Relaxed structures: LuPO4

Films of LuPO4 with (110) faces were cut to different thicknesses. Each has the bulk's composition, and bare surfaces. The in-plane lattice was held at the bulk's, and all atoms relaxed.

The (110) surface of LuPO4 (I41/amd), 4.8 Å film, relaxed in PBEsol (VASP):
12
Lattice="5.6516 -0.0001 0 -2.5187 5.0593 0 0 0 17.1063" pbc="T T F"
O 4.414 1.212 6.427
O -1.281 3.847 6.427
P -1.259 2.53 7.212
Lu 2.826 0 7.475
O 3.095 2.264 8.106
O 0.038 2.796 8.106
O 1.298 0.266 9
O 1.835 4.793 9
Lu 1.566 2.53 9.632
P 0 0 9.894
O -0.022 1.317 10.679
O 3.155 3.742 10.679

The (110) surface of LuPO4 (I41/amd), 7.2 Å film, relaxed in PBEsol (VASP):
18
Lattice="5.6516 -0.0001 0 -2.5187 5.0593 0 0 0 19.5091" pbc="T T F"
O 4.42 1.217 6.446
O -1.287 3.843 6.446
P -1.259 2.53 7.248
Lu 2.826 0 7.451
O 3.111 2.243 8.149
O 0.021 2.816 8.149
O 1.246 0.367 8.917
O 1.886 4.692 8.917
P 0 0 9.755
Lu 1.566 2.53 9.755
O -0.227 1.279 10.592
O 3.36 3.78 10.592
O 2.511 1.274 11.36
O 0.622 3.785 11.36
Lu -1.259 2.53 12.058
P 2.826 0 12.261
O 4.014 0.56 13.064
O -0.881 4.499 13.064

The (110) surface of LuPO4 (I41/amd), 9.6 Å film, relaxed in PBEsol (VASP):
24
Lattice="5.6516 -0.0001 0 -2.5187 5.0593 0 0 0 21.9119" pbc="T T F"
O 4.416 1.215 6.44
O -1.284 3.844 6.44
P -1.259 2.53 7.239
Lu 2.826 0 7.454
O 3.109 2.249 8.139
O 0.024 2.81 8.139
O 1.249 0.357 8.929
O 1.884 4.702 8.929
Lu 1.566 2.53 9.732
P 0 0 9.777
O -0.201 1.276 10.621
O 3.333 3.783 10.621
O 2.625 1.276 11.291
O 0.508 3.783 11.291
P 2.826 0 12.135
Lu -1.259 2.53 12.18
O 4.075 0.357 12.983
O -0.942 4.702 12.983
O 0.283 2.249 13.773
O 2.85 2.81 13.773
Lu 0 0 14.458
P 1.566 2.53 14.673
O 1.591 1.215 15.472
O 1.542 3.844 15.472
